Relaxed structures: KIrSe2

In KIrSe2, every K atom was replaced by Na or Rb. Each began in the structure of KIrSe2, and the atoms and the lattice relaxed within its symmetry.

KIrSe2 (R-3m), relaxed in r2SCAN+rVV10 (VASP):
{"group": "R-3m", "cell": {"a": 3.87, "c": 20.903}, "sites": [["Ir", "3b", 0, 0, 0.5], ["K", "3a", 0, 0, 0], ["Se", "6c", 0, 0, 0.2238]]}

KIrSe2 (R-3m), relaxed in BLYP (SIESTA):
{"group": "R-3m", "cell": {"a": 4.019, "c": 21.229}, "sites": [["Ir", "3b", 0, 0, 0.5], ["K", "3a", 0, 0, 0], ["Se", "6c", 0, 0, 0.2243]]}

NaIrSe2 (R-3m), relaxed in LDA (VASP):
{"group": "R-3m", "cell": {"a": 3.79, "c": 19.006}, "sites": [["Ir", "3b", 0, 0, 0.5], ["Na", "3a", 0, 0, 0], ["Se", "6c", 0, 0, 0.2299]]}

NaIrSe2 (R-3m), relaxed in r2SCAN+rVV10 (VASP):
{"group": "R-3m", "cell": {"a": 3.806, "c": 19.268}, "sites": [["Ir", "3b", 0, 0, 0.5], ["Na", "3a", 0, 0, 0], ["Se", "6c", 0, 0, 0.2309]]}

RbIrSe2 (R-3m), relaxed in LDA (VASP):
{"group": "R-3m", "cell": {"a": 3.878, "c": 21.044}, "sites": [["Ir", "3b", 0, 0, 0.5], ["Rb", "3a", 0, 0, 0], ["Se", "6c", 0, 0, 0.2207]]}

RbIrSe2 (R-3m), relaxed in r2SCAN+rVV10 (VASP):
{"group": "R-3m", "cell": {"a": 3.891, "c": 21.791}, "sites": [["Ir", "3b", 0, 0, 0.5], ["Rb", "3a", 0, 0, 0], ["Se", "6c", 0, 0, 0.2208]]}

RbIrSe2 (R-3m), relaxed in BLYP (SIESTA):
{"group": "R-3m", "cell": {"a": 4.05, "c": 22.197}, "sites": [["Ir", "3b", 0, 0, 0.5], ["Rb", "3a", 0, 0, 0], ["Se", "6c", 0, 0, 0.2211]]}

RbIrSe2 (R-3m), held on the lattice of KIrSe2, relaxed in LDA (VASP):
{"group": "R-3m", "cell": {"a": 3.856, "c": 20.24}, "sites": [["Ir", "3b", 0, 0, 0.5], ["Rb", "3a", 0, 0, 0], ["Se", "6c", 0, 0, 0.2224]]}

RbIrSe2 (R-3m), held on the lattice of KIrSe2, relaxed in r2SCAN+rVV10 (VASP):
{"group": "R-3m", "cell": {"a": 3.87, "c": 20.902}, "sites": [["Ir", "3b", 0, 0, 0.5], ["Rb", "3a", 0, 0, 0], ["Se", "6c", 0, 0, 0.2224]]}
